Relaxed structures: Cu3Sn

Biaxial strain was applied to Cu3Sn in the (0001) plane. Positive strain is tensile. The atoms and the rest of the lattice relaxed, so that the only stress is the imposed one.

Cu3Sn (P63/mmc), -1% biaxial strain in the (0001) plane, relaxed in LDA (GPAW):
{"group": "P6_3/mmc", "cell": {"a": 5.378, "c": 4.228}, "sites": [["Cu", "6h", 0.1567, 0.3134, 0.75], ["Sn", "2c", "1/3", "2/3", 0.25]]}

Cu3Sn (P63/mmc), -2% biaxial strain in the (0001) plane, relaxed in LDA (GPAW):
{"group": "P6_3/mmc", "cell": {"a": 5.323, "c": 4.271}, "sites": [["Cu", "6h", 0.1576, 0.3151, 0.75], ["Sn", "2c", "1/3", "2/3", 0.25]]}

Cu3Sn (P63/mmc), -3% biaxial strain in the (0001) plane, relaxed in LDA (GPAW):
{"group": "P6_3/mmc", "cell": {"a": 5.269, "c": 4.315}, "sites": [["Cu", "6h", 0.1584, 0.3168, 0.75], ["Sn", "2c", "1/3", "2/3", 0.25]]}

Cu3Sn (P63/mmc), -3% biaxial strain in the (0001) plane, other dimensions held, relaxed in LDA (GPAW):
{"group": "P6_3/mmc", "cell": {"a": 5.269, "c": 4.187}, "sites": [["Cu", "6h", 0.1579, 0.3159, 0.75], ["Sn", "2c", "1/3", "2/3", 0.25]]}
